Relaxed structures: Ga5H9

Hydrostatic pressure was applied to Ga5H9. The atoms and the lattice relaxed at each pressure.

Ga5H9 (I4mm), unstable to distortion according to a learned potential, relaxed in HSE06+D3 (VASP) (doubtful: two programs disagree under rev-vdW-DF2):
{"group": "I4mm", "cell": {"a": 8.806, "c": 6.269}, "sites": [["Ga", "2a", 0, 0, 0.9079], ["Ga", "8d", 0, 0.2092, 0.1785], ["H", "2a", 0, 0, 0.6652], ["H", "8c", 0.1392, 0.1392, 0.3561], ["H", "8d", 0, 0.3825, 0.1949]]}

Ga5H9 (I4mm), unstable to distortion according to a learned potential, relaxed in LDA (GPAW):
{"group": "I4mm", "cell": {"a": 8.271, "c": 5.74}, "sites": [["Ga", "2a", 0, 0, 0.8854], ["Ga", "8d", 0, 0.2219, 0.176], ["H", "2a", 0, 0, 0.6153], ["H", "8c", 0.1482, 0.1482, 0.3771], ["H", "8d", 0, 0.4133, 0.1944]]}

Ga5H9 (I4mm), unstable to distortion according to a learned potential, relaxed in r2SCAN+D4 (VASP):
{"group": "I4mm", "cell": {"a": 8.612, "c": 6.031}, "sites": [["Ga", "2a", 0, 0, 0.8994], ["Ga", "8d", 0, 0.2126, 0.178], ["H", "2a", 0, 0, 0.6484], ["H", "8c", 0.1419, 0.1419, 0.3617], ["H", "8d", 0, 0.3895, 0.1962]]}

Ga5H9 (I4mm), at 0.5 GPa, relaxed in HSE06+D3 (VASP) (doubtful: two programs disagree under rev-vdW-DF2):
{"group": "I4mm", "cell": {"a": 8.599, "c": 6.042}, "sites": [["Ga", "2a", 0, 0, 0.8987], ["Ga", "8d", 0, 0.2138, 0.1785], ["H", "2a", 0, 0, 0.6478], ["H", "8c", 0.1428, 0.1428, 0.3625], ["H", "8d", 0, 0.3912, 0.1951]]}

Ga5H9 (I4mm), at 0.5 GPa, relaxed in rev-vdW-DF2 (VASP) (doubtful: two programs disagree under rev-vdW-DF2):
{"group": "I4mm", "cell": {"a": 8.507, "c": 5.927}, "sites": [["Ga", "2a", 0, 0, 0.893], ["Ga", "8d", 0, 0.2171, 0.1768], ["H", "2a", 0, 0, 0.6361], ["H", "8c", 0.1452, 0.1452, 0.3664], ["H", "8d", 0, 0.3979, 0.1973]]}

Ga5H9 (I4mm), at 0.5 GPa, relaxed in r2SCAN+D3(BJ) (VASP) (doubtful: two programs disagree under rev-vdW-DF2):
{"group": "I4mm", "cell": {"a": 8.449, "c": 5.877}, "sites": [["Ga", "2a", 0, 0, 0.8936], ["Ga", "8d", 0, 0.2164, 0.1783], ["H", "2a", 0, 0, 0.6369], ["H", "8c", 0.1451, 0.1451, 0.3662], ["H", "8d", 0, 0.3967, 0.1957]]}

Ga5H9 (I4mm), at 1 GPa, relaxed in HSE06+D3 (VASP) (doubtful: two programs disagree under rev-vdW-DF2):
{"group": "I4mm", "cell": {"a": 8.477, "c": 5.899}, "sites": [["Ga", "2a", 0, 0, 0.8928], ["Ga", "8d", 0, 0.2165, 0.1785], ["H", "2a", 0, 0, 0.6366], ["H", "8c", 0.1451, 0.1451, 0.3666], ["H", "8d", 0, 0.3963, 0.1953]]}

Ga5H9 (I4mm), at 1 GPa, relaxed in rev-vdW-DF2 (VASP) (doubtful: two programs disagree under rev-vdW-DF2):
{"group": "I4mm", "cell": {"a": 8.405, "c": 5.805}, "sites": [["Ga", "2a", 0, 0, 0.8879], ["Ga", "8d", 0, 0.2194, 0.1767], ["H", "2a", 0, 0, 0.6264], ["H", "8c", 0.1474, 0.1474, 0.37], ["H", "8d", 0, 0.4024, 0.1974]]}

Ga5H9 (I4mm), at 1 GPa, relaxed in r2SCAN+D3(BJ) (VASP) (doubtful: two programs disagree under rev-vdW-DF2):
{"group": "I4mm", "cell": {"a": 8.342, "c": 5.764}, "sites": [["Ga", "2a", 0, 0, 0.8889], ["Ga", "8d", 0, 0.2189, 0.1782], ["H", "2a", 0, 0, 0.628], ["H", "8c", 0.1474, 0.1474, 0.3694], ["H", "8d", 0, 0.4016, 0.1959]]}

Ga5H9 (I4mm), at 2 GPa, relaxed in HSE06+D3 (VASP) (doubtful: two programs disagree under rev-vdW-DF2):
{"group": "I4mm", "cell": {"a": 8.315, "c": 5.692}, "sites": [["Ga", "2a", 0, 0, 0.8842], ["Ga", "8d", 0, 0.2201, 0.1785], ["H", "2a", 0, 0, 0.6202], ["H", "8c", 0.1486, 0.1486, 0.3728], ["H", "8d", 0, 0.4032, 0.1954]]}

Ga5H9 (I4mm), at 2 GPa, relaxed in rev-vdW-DF2 (VASP) (doubtful: two programs disagree under rev-vdW-DF2):
{"group": "I4mm", "cell": {"a": 8.265, "c": 5.62}, "sites": [["Ga", "2a", 0, 0, 0.8804], ["Ga", "8d", 0, 0.2227, 0.1767], ["H", "2a", 0, 0, 0.6119], ["H", "8c", 0.1509, 0.1509, 0.3754], ["H", "8d", 0, 0.4088, 0.1976]]}

Ga5H9 (I4mm), at 2 GPa, relaxed in r2SCAN+D3(BJ) (VASP) (doubtful: two programs disagree under rev-vdW-DF2):
{"group": "I4mm", "cell": {"a": 8.205, "c": 5.588}, "sites": [["Ga", "2a", 0, 0, 0.8822], ["Ga", "8d", 0, 0.2222, 0.1786], ["H", "2a", 0, 0, 0.6146], ["H", "8c", 0.151, 0.151, 0.3746], ["H", "8d", 0, 0.408, 0.1953]]}

Ga5H9 (I4mm), at 2 GPa, relaxed in LDA (GPAW):
{"group": "I4mm", "cell": {"a": 8.088, "c": 5.38}, "sites": [["Ga", "2a", 0, 0, 0.8713], ["Ga", "8d", 0, 0.2265, 0.1765], ["H", "2a", 0, 0, 0.5865], ["H", "8c", 0.1552, 0.1552, 0.3881], ["H", "8d", 0, 0.423, 0.1937]]}

Ga5H9 (I4mm), at 2 GPa, relaxed in r2SCAN+D4 (VASP):
{"group": "I4mm", "cell": {"a": 8.215, "c": 5.59}, "sites": [["Ga", "2a", 0, 0, 0.8821], ["Ga", "8d", 0, 0.222, 0.1783], ["H", "2a", 0, 0, 0.6146], ["H", "8c", 0.1507, 0.1507, 0.3746], ["H", "8d", 0, 0.4075, 0.1957]]}
